Relaxed structures: InN

Films of InN with (001) faces were cut to different thicknesses. Each has the bulk's composition, and bare surfaces. The in-plane lattice was held at the bulk's, and all atoms relaxed.

The (001) surface of InN (Fm-3m), 4.7 Å film, relaxed in PBEsol (VASP):
4
Lattice="3.2882 0 0 0 3.2882 0 0 0 15.3251" pbc="T T F"
N 0 0 6.503
In 1.644 1.644 6.528
In 0 0 8.797
N 1.644 1.644 8.822

The (001) surface of InN (Fm-3m), 14.0 Å film, relaxed in PBEsol (VASP):
12
Lattice="3.2882 0 0 0 3.2882 0 0 0 24.6255" pbc="T T F"
N 0 0 6.512
In 1.644 1.644 6.524
In 0 0 8.821
N 1.644 1.644 8.826
N 0 0 11.149
In 1.644 1.644 11.15
In 0 0 13.475
N 1.644 1.644 13.476
N 0 0 15.8
In 1.644 1.644 15.805
In 0 0 18.101
N 1.644 1.644 18.113
